Relaxed structures: BeAg2SnSe4

In BeAg2SnSe4, every Sn atom was replaced by V or Pb. Each began in the structure of BeAg2SnSe4, and the atoms and the lattice relaxed within its symmetry.

BeAg2SnSe4 (I-4), relaxed in PBEsol (VASP):
{"group": "I-4", "cell": {"a": 5.892, "c": 10.983}, "sites": [["Ag", "2a", 0, 0, 0], ["Ag", "2d", 0, 0.5, 0.75], ["Be", "2b", 0, 0, 0.5], ["Se", "8g", 0.2215, 0.2253, 0.3881], ["Sn", "2c", 0, 0.5, 0.25]]}

BeAg2VSe4 (I-4), spin-polarized, relaxed in PBEsol (VASP):
{"group": "I-4", "cell": {"a": 5.743, "c": 10.669}, "sites": [["Ag", "2a", 0, 0, 0], ["Ag", "2d", 0, 0.5, 0.75], ["Be", "2b", 0, 0, 0.5], ["Se", "8g", 0.2026, 0.2404, 0.3795], ["V", "2c", 0, 0.5, 0.25]]}

BeAg2PbSe4 (I-4), relaxed in PBEsol (VASP):
{"group": "I-4", "cell": {"a": 5.901, "c": 11.28}, "sites": [["Ag", "2a", 0, 0, 0], ["Ag", "2d", 0, 0.5, 0.75], ["Be", "2b", 0, 0, 0.5], ["Pb", "2c", 0, 0.5, 0.25], ["Se", "8g", 0.2154, 0.7685, 0.6076]]}
